Relaxed structures: SrFCl

In SrFCl, every Sr atom was replaced by Ca, Sn, Ba or Pb. Each began in the structure of SrFCl, and the atoms and the lattice relaxed within its symmetry.

SnFCl (P4/nmm), unstable to distortion according to a learned potential, relaxed in r2SCAN (VASP):
{"group": "P4/nmm", "origin": 2, "cell": {"a": 4.002, "c": 7.365}, "sites": [["Cl", "2c", 0.25, 0.25, 0.3437], ["F", "2a", 0.25, 0.75, 0], ["Sn", "2c", 0.25, 0.25, 0.7999]]}

BaFCl (P4/nmm), held on the lattice of SrFCl, relaxed in r2SCAN (VASP):
{"group": "P4/nmm", "origin": 2, "cell": {"a": 4.127, "c": 6.981}, "sites": [["Ba", "2c", 0.25, 0.25, 0.7872], ["Cl", "2c", 0.25, 0.25, 0.3548], ["F", "2a", 0.25, 0.75, 0]]}
